Relaxed structures: Zr3SnSe6Te2

Hydrostatic pressure was applied to Zr3SnSe6Te2. The atoms and the lattice relaxed at each pressure.

Zr3SnSe6Te2 (P1), relaxed in r2SCAN+D3(BJ) (VASP):
12
Lattice="6.8288 -3.8452 -0.2423 6.8605 3.899 -0.2088 -1.9731 0.0197 6.4098" pbc="T T T"
Zr 6.969 1.033 -0.193
Se 7.993 -0.947 1.225
Se 7.97 2.986 1.284
Te 4.496 1.003 1.389
Se 4.656 -2.854 1.538
Zr 6.018 -0.954 2.953
Zr 5.902 2.957 3.03
Se 6.944 -2.874 4.537
Te 3.488 -0.85 4.498
Se 7.054 1 4.493
Se 3.704 2.841 4.602
Sn 4.636 -2.904 6.101

Zr3SnSe6Te2 (P1), at 1 GPa, relaxed in r2SCAN+D3(BJ) (VASP):
12
Lattice="6.6838 -3.8266 -0.2744 6.7111 3.8726 -0.2431 -1.9629 0.0189 6.3768" pbc="T T T"
Zr 6.825 1.022 -0.227
Se 7.855 -0.947 1.187
Te 4.356 0.989 1.34
Se 4.505 -2.839 1.494
Se 1.113 -0.904 1.489
Zr 5.88 -0.951 2.904
Zr 5.749 2.936 2.977
Te 3.357 -0.848 4.439
Se 6.919 0.993 4.439
Se 6.806 -2.863 4.482
Se 3.558 2.817 4.541
Sn 4.502 -2.891 6.039

Zr3SnSe6Te2 (P1), at 1 GPa, relaxed in rev-vdW-DF2 (VASP):
12
Lattice="6.665 -3.8302 -0.2601 6.681 3.8571 -0.2373 -1.9469 0.0148 6.3568" pbc="T T T"
Zr 6.83 1.012 -0.209
Se 7.855 -0.967 1.19
Te 4.327 0.969 1.328
Se 1.139 -0.908 1.496
Se 4.419 -2.839 1.574
Zr 5.888 -0.961 2.913
Zr 5.748 2.93 2.975
Te 3.327 -0.785 4.4
Se 6.948 0.986 4.446
Se 6.835 -2.869 4.468
Se 3.515 2.727 4.502
Sn 4.43 -2.904 6.021

Zr3SnSe6Te2 (P1), at 2 GPa, relaxed in r2SCAN+D3(BJ) (VASP):
12
Lattice="6.5821 -3.8092 -0.2939 6.6063 3.8499 -0.2647 -1.9533 0.018 6.3473" pbc="T T T"
Zr 6.725 1.013 -0.249
Se 7.759 -0.947 1.162
Te 4.26 0.978 1.307
Se 4.399 -2.826 1.465
Se 1.115 -0.896 1.486
Zr 5.784 -0.948 2.87
Zr 5.643 2.918 2.939
Se 6.711 -2.852 4.443
Te 3.268 -0.845 4.395
Se 6.827 0.987 4.4
Se 3.457 2.797 4.497
Sn 4.411 -2.879 5.993

Zr3SnSe6Te2 (P1), at 2 GPa, relaxed in rev-vdW-DF2 (VASP):
12
Lattice="6.5618 -3.8101 -0.2811 6.5771 3.8361 -0.2589 -1.9379 0.0144 6.3263" pbc="T T T"
Zr 6.728 1.006 -0.234
Se 7.758 -0.963 1.165
Te 4.229 0.963 1.292
Se 10.891 1.014 1.28
Se 1.142 -0.901 1.494
Zr 5.787 -0.953 2.876
Zr 5.639 2.912 2.935
Te 3.238 -0.786 4.358
Se 6.855 0.982 4.405
Se 3.415 2.714 4.458
Se 0.174 0.954 4.708
Sn 4.343 -2.89 5.974

Zr3SnSe6Te2 (P1), at 3 GPa, relaxed in r2SCAN+D3(BJ) (VASP):
12
Lattice="6.5035 -3.7927 -0.3063 6.5252 3.8294 -0.2791 -1.9439 0.0169 6.3194" pbc="T T T"
Zr 6.647 1.006 -0.265
Se 7.685 -0.947 1.144
Te 4.186 0.968 1.281
Se 4.317 -2.813 1.444
Se 1.118 -0.89 1.484
Zr 5.71 -0.945 2.844
Zr 5.561 2.902 2.908
Te 3.201 -0.842 4.36
Se 6.757 0.982 4.368
Se 3.38 2.778 4.46
Se 0.135 0.951 4.718
Sn 4.342 -2.868 5.955

Zr3SnSe6Te2 (P1), at 3 GPa, relaxed in rev-vdW-DF2 (VASP):
12
Lattice="6.4847 -3.7904 -0.2941 6.5 3.8165 -0.2726 -1.9292 0.0138 6.2968" pbc="T T T"
Zr 6.652 1 -0.25
Se 7.687 -0.96 1.148
Se 10.735 1.011 1.241
Te 4.158 0.957 1.264
Se 1.146 -0.895 1.492
Zr 5.713 -0.946 2.847
Zr 5.558 2.896 2.905
Te 3.173 -0.785 4.323
Se 6.788 0.979 4.372
Se 3.341 2.701 4.421
Se 0.179 0.948 4.689
Sn 4.279 -2.876 5.936
